Relaxed structures: BaSnO3

Hydrostatic pressure was applied to BaSnO3. The atoms and the lattice relaxed at each pressure.

BaSnO3 (R-3), relaxed in HSE06 (VASP):
{"group": "R-3", "cell": {"a": 5.682, "c": 17.314}, "sites": [["Ba", "6c", 0, 0, 0.1287], ["O", "18f", 0.0095, 0.413, 0.9313], ["Sn", "6c", 0, 0, 0.3389]]}

BaSnO3 (R-3), relaxed in LDA (VASP):
{"group": "R-3", "cell": {"a": 5.651, "c": 16.937}, "sites": [["Ba", "6c", 0, 0, 0.1294], ["O", "18f", 0.011, 0.5938, 0.9288], ["Sn", "6c", 0, 0, 0.3396]]}

BaSnO3 (R-3), relaxed in mBEEF (VASP):
{"group": "R-3", "cell": {"a": 5.698, "c": 17.502}, "sites": [["Ba", "6c", 0, 0, 0.1271], ["O", "18f", 0.0094, 0.4108, 0.9318], ["Sn", "6c", 0, 0, 0.3385]]}

BaSnO3 (R-3), relaxed in BLYP+D3 (SIESTA):
{"group": "R-3", "cell": {"a": 5.856, "c": 17.502}, "sites": [["Ba", "6c", 0, 0, 0.1288], ["O", "18f", 0.0114, 0.5977, 0.9291], ["Sn", "6c", 0, 0, 0.3402]]}

BaSnO3 (R-3), at 5 GPa, relaxed in HSE06 (VASP):
{"group": "R-3", "cell": {"a": 5.628, "c": 16.865}, "sites": [["Ba", "6c", 0, 0, 0.1288], ["O", "18f", 0.0099, 0.4174, 0.9293], ["Sn", "6c", 0, 0, 0.3395]]}

BaSnO3 (R-3), at 5 GPa, relaxed in PBEsol (Quantum ESPRESSO):
{"group": "R-3", "cell": {"a": 5.647, "c": 16.661}, "sites": [["Ba", "6c", 0, 0, 0.1275], ["O", "18f", 0.0107, 0.4239, 0.9269], ["Sn", "6c", 0, 0, 0.34]]}

BaSnO3 (R-3), at 5 GPa, relaxed in r2SCAN (VASP):
{"group": "R-3", "cell": {"a": 5.646, "c": 16.84}, "sites": [["Ba", "6c", 0, 0, 0.128], ["O", "18f", 0.0099, 0.5886, 0.9284], ["Sn", "6c", 0, 0, 0.3395]]}

BaSnO3 (R-3), at 5 GPa, relaxed in mBEEF (VASP):
{"group": "R-3", "cell": {"a": 5.641, "c": 17.012}, "sites": [["Ba", "6c", 0, 0, 0.1276], ["O", "18f", 0.0097, 0.4152, 0.9297], ["Sn", "6c", 0, 0, 0.339]]}

BaSnO3 (R-3), at 5 GPa, relaxed in BLYP+D3 (SIESTA):
{"group": "R-3", "cell": {"a": 5.787, "c": 16.971}, "sites": [["Ba", "6c", 0, 0, 0.1276], ["O", "18f", 0.0115, 0.5922, 0.9269], ["Sn", "6c", 0, 0, 0.3407]]}

BaSnO3 (R-3), at 10 GPa, relaxed in HSE06 (VASP):
{"group": "R-3", "cell": {"a": 5.585, "c": 16.455}, "sites": [["Ba", "6c", 0, 0, 0.1275], ["O", "18f", 0.0101, 0.4228, 0.9274], ["Sn", "6c", 0, 0, 0.34]]}

BaSnO3 (R-3), at 10 GPa, relaxed in PBEsol (Quantum ESPRESSO):
{"group": "R-3", "cell": {"a": 5.602, "c": 16.181}, "sites": [["Ba", "6c", 0, 0, 0.1248], ["O", "18f", 0.0109, 0.5786, 0.9243], ["Sn", "6c", 0, 0, 0.3404]]}

BaSnO3 (R-3), at 10 GPa, relaxed in r2SCAN (VASP):
{"group": "R-3", "cell": {"a": 5.603, "c": 16.391}, "sites": [["Ba", "6c", 0, 0, 0.126], ["O", "18f", 0.01, 0.4282, 0.9261], ["Sn", "6c", 0, 0, 0.34]]}

BaSnO3 (R-3), at 10 GPa, relaxed in mBEEF (VASP):
{"group": "R-3", "cell": {"a": 5.595, "c": 16.602}, "sites": [["Ba", "6c", 0, 0, 0.1267], ["O", "18f", 0.0094, 0.5894, 0.9278], ["Sn", "6c", 0, 0, 0.339]]}

BaSnO3 (R-3), at 10 GPa, relaxed in BLYP+D3 (SIESTA):
{"group": "R-3", "cell": {"a": 5.733, "c": 16.463}, "sites": [["Ba", "6c", 0, 0, 0.125], ["O", "18f", 0.0116, 0.4263, 0.9244], ["Sn", "6c", 0, 0, 0.3411]]}

BaSnO3 (R-3), at 15 GPa, relaxed in HSE06 (VASP):
{"group": "R-3", "cell": {"a": 5.55, "c": 16.041}, "sites": [["Ba", "6c", 0, 0, 0.125], ["O", "18f", 0.0103, 0.5805, 0.9251], ["Sn", "6c", 0, 0, 0.3403]]}

BaSnO3 (R-3), at 15 GPa, relaxed in PBEsol (Quantum ESPRESSO):
{"group": "R-3", "cell": {"a": 5.563, "c": 15.695}, "sites": [["Ba", "6c", 0, 0, 0.121], ["O", "18f", 0.0112, 0.5692, 0.9214], ["Sn", "6c", 0, 0, 0.3408]]}

BaSnO3 (R-3), at 15 GPa, relaxed in r2SCAN (VASP):
{"group": "R-3", "cell": {"a": 5.569, "c": 15.924}, "sites": [["Ba", "6c", 0, 0, 0.1228], ["O", "18f", 0.0103, 0.5736, 0.9235], ["Sn", "6c", 0, 0, 0.3404]]}

BaSnO3 (R-3), at 15 GPa, relaxed in mBEEF (VASP):
{"group": "R-3", "cell": {"a": 5.563, "c": 16.139}, "sites": [["Ba", "6c", 0, 0, 0.1245], ["O", "18f", 0.0102, 0.4269, 0.9254], ["Sn", "6c", 0, 0, 0.3399]]}

BaSnO3 (R-3), at 15 GPa, relaxed in BLYP+D3 (SIESTA):
{"group": "R-3", "cell": {"a": 5.69, "c": 15.937}, "sites": [["Ba", "6c", 0, 0, 0.1212], ["O", "18f", 0.0119, 0.577, 0.9215], ["Sn", "6c", 0, 0, 0.3415]]}

BaSnO3 (R-3), at 20 GPa, relaxed in HSE06 (VASP):
{"group": "R-3", "cell": {"a": 5.52, "c": 15.599}, "sites": [["Ba", "6c", 0, 0, 0.1216], ["O", "18f", 0.0107, 0.5725, 0.9225], ["Sn", "6c", 0, 0, 0.3408]]}

BaSnO3 (R-3), at 20 GPa, relaxed in PBEsol (Quantum ESPRESSO):
{"group": "R-3", "cell": {"a": 5.524, "c": 15.302}, "sites": [["Ba", "6c", 0, 0, 0.1177], ["O", "18f", 0.0115, 0.4503, 0.9188], ["Sn", "6c", 0, 0, 0.3411]]}

BaSnO3 (R-3), at 20 GPa, relaxed in r2SCAN (VASP):
{"group": "R-3", "cell": {"a": 5.536, "c": 15.504}, "sites": [["Ba", "6c", 0, 0, 0.1195], ["O", "18f", 0.0107, 0.5659, 0.9209], ["Sn", "6c", 0, 0, 0.3408]]}

BaSnO3 (R-3), at 20 GPa, relaxed in LDA (VASP):
{"group": "R-3", "cell": {"a": 5.497, "c": 15.091}, "sites": [["Ba", "6c", 0, 0, 0.1172], ["O", "18f", 0.0121, 0.5621, 0.9182], ["Sn", "6c", 0, 0, 0.3416]]}

BaSnO3 (R-3), at 20 GPa, relaxed in mBEEF (VASP):
{"group": "R-3", "cell": {"a": 5.529, "c": 15.764}, "sites": [["Ba", "6c", 0, 0, 0.1219], ["O", "18f", 0.0101, 0.5764, 0.9232], ["Sn", "6c", 0, 0, 0.34]]}

BaSnO3 (R-3), at 20 GPa, relaxed in BLYP+D3 (SIESTA):
{"group": "R-3", "cell": {"a": 5.643, "c": 15.502}, "sites": [["Ba", "6c", 0, 0, 0.1175], ["O", "18f", 0.0121, 0.4431, 0.9188], ["Sn", "6c", 0, 0, 0.3418]]}
